Relaxed structures: AgSbBr4

In AgSbBr4 at 1 GPa, every Sb atom was replaced by As or Bi. Each began in the structure of AgSbBr4, and the atoms and the lattice relaxed at 1 GPa within its symmetry.

AgAsBr4 (P2/m), at 1 GPa, relaxed in LDA (VASP):
{"group": "P2/m", "cell": {"a": 6.097, "b": 3.824, "c": 6.566, "beta": 92.57}, "sites": [["Ag", "1h", 0.5, 0.5, 0.5], ["As", "1a", 0, 0, 0], ["Br", "2m", 0.2441, 0, 0.3368], ["Br", "2n", 0.2463, 0.5, 0.8478]]}

AgBiBr4 (P2/m), at 1 GPa, relaxed in LDA (VASP):
{"group": "P2/m", "cell": {"a": 6.269, "b": 4.052, "c": 6.749, "beta": 92.66}, "sites": [["Ag", "1h", 0.5, 0.5, 0.5], ["Bi", "1a", 0, 0, 0], ["Br", "2m", 0.2557, 0, 0.3544], ["Br", "2n", 0.2636, 0.5, 0.8396]]}
